Relaxed structures: Na2LaSbTe4

In Na2LaSbTe4, one Te atom in 16 (next to 1 La, 3 Na and 2 Sb) was replaced by S, I or Bi. All runs used one cell of 32 atoms, in which the atoms and the lattice relaxed.

S substituting for Te (next to 1 La, 3 Na and 2 Sb) in Na2LaSbTe4 (P2/m), 1 in 16, relaxed in r2SCAN (VASP):
32
Lattice="5.2413 0 7.4492 -7.8302 9.0132 -0.0115 -7.8302 -9.0132 -0.0115" pbc="T T T"
Na -7.655 -8.8 0.176
Na -7.655 -4.719 0.176
Na -12.02 2.253 0.168
Te -2.706 -4.526 1.877
Te -6.442 -2.237 1.93
Te -10.536 0.019 1.866
Te -2.679 -0.008 1.884
Te -2.679 4.514 1.884
Te -6.442 6.743 1.93
Te -6.415 2.253 1.953
S -6.539 -6.76 2.079
La -1.108 2.253 3.559
Sb -5.242 -4.502 3.711
La -1.304 -2.281 3.684
La -9.134 -2.225 3.672
Sb -5.171 0.037 3.716
Sb 2.588 -0.005 3.723
La -9.137 2.253 3.694
Sb -5.171 4.47 3.716
Te -4.018 -2.354 5.433
Te -3.919 2.253 5.42
Te -4.018 6.861 5.433
Te -4.002 -6.76 5.466
Te -7.754 -4.493 5.489
Te -7.73 0.015 5.505
Te 0.076 -0.013 5.501
Te -7.73 4.492 5.505
Na -6.517 -2.254 7.417
Na 1.313 -2.253 7.429
Na -2.599 0.002 7.431
Na 1.311 2.253 7.421
Na -2.599 4.505 7.431

S substituting for Te (next to 1 La, 3 Na and 2 Sb) in Na2LaSbTe4 (P2/m), 1 in 16, relaxed in PBEsol (VASP):
32
Lattice="5.1971 0 7.3639 -7.7578 8.9024 -0.0158 -7.7578 -8.9024 -0.0158" pbc="T T T"
Na -7.607 -8.738 0.131
Na -7.607 -4.616 0.131
Na -11.853 2.226 0.115
Te -10.449 0.019 1.849
Te -2.691 -4.47 1.864
Te -6.379 -2.217 1.914
Te -2.646 -0.002 1.862
Te -6.355 2.226 1.925
Te -2.646 4.453 1.862
Te -6.379 6.668 1.914
S -6.414 -6.677 2.143
La -1.12 2.226 3.542
Sb -5.211 -8.855 3.641
Sb -5.211 -4.499 3.641
La -9.056 -2.204 3.63
La -1.298 -2.247 3.646
La -9.038 2.226 3.635
Sb -5.121 0.016 3.675
Sb -5.121 4.435 3.675
Te -3.947 -6.677 5.406
Te -7.683 -4.441 5.423
Te -3.975 -2.322 5.369
Te -7.647 0.009 5.426
Te 0.075 -0.01 5.438
Te -3.884 2.226 5.356
Te -7.647 4.442 5.426
Te -3.975 6.773 5.369
Na -6.447 -2.23 7.327
Na 1.311 -2.221 7.343
Na -2.591 -0.012 7.335
Na 1.306 2.226 7.337
Na -2.591 4.463 7.335

I substituting for Te (next to 1 La, 3 Na and 2 Sb) in Na2LaSbTe4 (P2/m), 1 in 16, relaxed in r2SCAN (VASP):
32
Lattice="5.2348 0 7.4275 -7.8629 9.2663 0.0183 -7.8629 -9.2663 0.0183" pbc="T T T"
Na -11.832 -2.32 0.037
Na -3.969 -2.314 0.019
Na -7.8 0.054 0.045
Na -7.8 4.579 0.045
I -6.655 -6.95 1.741
Te -2.703 0.004 1.944
Te -2.703 4.63 1.944
Te -2.7 -4.628 1.952
Te -6.458 -2.217 1.989
Te -10.563 -0.005 1.97
Te -6.453 2.317 2.021
Te -6.458 6.85 1.989
La -9.138 -2.319 3.715
La -1.275 -2.314 3.697
Sb -5.298 0.037 3.672
Sb -5.298 4.596 3.672
La -9.197 2.317 3.764
La -1.376 2.317 3.763
Sb -5.076 -4.46 3.911
Sb -5.076 9.093 3.911
Te -4.073 -6.95 5.422
Te -7.795 -4.631 5.508
Te -4.026 -2.306 5.482
Te -7.803 0.003 5.521
Te 0.068 -0.002 5.49
Te -4.003 2.317 5.511
Te -7.803 4.63 5.521
Te -4.026 6.939 5.482
Na -2.67 -4.583 7.414
Na -6.524 2.317 7.443
Na 1.296 2.317 7.412
Na -2.67 9.217 7.414

I substituting for Te (next to 1 La, 3 Na and 2 Sb) in Na2LaSbTe4 (P2/m), 1 in 16, relaxed in PBEsol (VASP):
32
Lattice="5.1945 0 7.3379 -7.7971 9.1134 0.0144 -7.7971 -9.1134 0.0144" pbc="T T T"
Na -11.72 -2.288 0.025
Na -3.923 -2.269 0.011
Na -7.733 0.037 0.046
Na -7.733 4.519 0.046
I -6.557 -6.835 1.801
Te -2.672 -4.555 1.907
Te -10.47 -0.002 1.921
Te -2.687 0.005 1.924
Te -2.687 4.552 1.924
Te -6.396 -2.249 1.975
Te -6.402 2.278 1.988
Te -6.396 6.806 1.975
La -9.076 -2.275 3.666
La -1.279 -2.282 3.652
Sb -5.229 0.039 3.659
La -9.118 2.278 3.706
La -1.372 2.278 3.718
Sb -5.229 4.518 3.659
Sb -5.084 -4.403 3.8
Sb -5.084 8.96 3.8
Te -4.011 -6.835 5.375
Te -7.718 -4.557 5.421
Te -3.989 -2.251 5.408
Te -7.729 0 5.446
Te 0.079 0 5.407
Te -3.993 2.278 5.43
Te -7.729 4.556 5.446
Te -3.989 6.807 5.408
Na -2.642 -4.506 7.322
Na -6.485 2.278 7.346
Na 1.298 2.278 7.329
Na -2.642 9.063 7.322

Bi substituting for Te (next to 1 La, 3 Na and 2 Sb) in Na2LaSbTe4 (P2/m), 1 in 16, spin-polarized, relaxed in r2SCAN (VASP):
32
Lattice="5.2265 0 7.5053 -7.8603 9.1007 0.0252 -7.8603 -9.1007 0.0252" pbc="T T T"
Na -11.769 -2.262 0.048
Na -3.908 -2.288 0.023
Na -3.946 2.275 0.042
Na -7.886 0.024 0.094
Na -7.886 4.526 0.094
Bi -6.359 -6.826 1.935
Te -2.749 -4.573 1.975
Te -6.472 -2.331 2.046
Te -10.609 0.023 2
Te -2.679 0.014 1.964
Te -6.506 2.275 1.994
Te -2.679 4.536 1.964
Te -6.472 6.881 2.046
Sb -5.338 -4.636 3.79
La -9.202 -2.271 3.798
La -1.342 -2.279 3.773
Sb -5.237 -0.051 3.778
Sb 2.523 0.086 3.765
La -9.173 2.275 3.785
La -1.346 2.275 3.822
Sb -5.237 4.601 3.778
Te -3.994 2.275 5.469
Te -3.998 -6.826 5.596
Te -7.786 -4.555 5.602
Te -3.969 -2.095 5.602
Te -7.769 -0.002 5.592
Te 0.075 0.005 5.577
Te -7.769 4.553 5.592
Te -3.969 6.645 5.602
Na -2.726 -4.408 7.403
Na -6.366 2.275 7.409
Na -2.726 8.959 7.403

Bi substituting for Te (next to 1 La, 3 Na and 2 Sb) in Na2LaSbTe4 (P2/m), 1 in 16, spin-polarized, relaxed in PBEsol (VASP):
32
Lattice="5.1949 0 7.4022 -7.7862 8.9862 0.0064 -7.7862 -8.9862 0.0064" pbc="T T T"
Na -3.865 -2.256 0.028
Na -11.651 -2.237 0.034
Na -7.817 0.011 0.034
Na -3.886 2.247 0.039
Na -7.817 4.482 0.034
Bi -6.359 -6.74 1.831
Te -2.698 -4.501 1.96
Te -6.408 -2.289 1.988
Te -10.484 0.008 1.967
Te -2.654 0.016 1.957
Te -6.426 2.247 1.953
Te -2.654 4.477 1.957
Te -6.408 6.782 1.988
Sb -5.275 -8.887 3.679
Sb -5.275 -4.592 3.679
La -9.092 -2.243 3.744
La -1.306 -2.25 3.738
Sb -5.187 -0.038 3.689
La -9.074 2.247 3.721
Sb -5.187 4.531 3.689
La -1.272 2.247 3.768
Te -3.953 2.247 5.363
Te -3.972 -6.74 5.468
Te -7.685 -4.486 5.521
Te -3.957 -2.127 5.469
Te -7.676 0.007 5.505
Te 0.101 -0.007 5.515
Te -7.676 4.486 5.505
Te -3.957 6.62 5.469
Na -2.681 -4.369 7.305
Na -6.306 2.247 7.334
Na -2.681 8.862 7.305
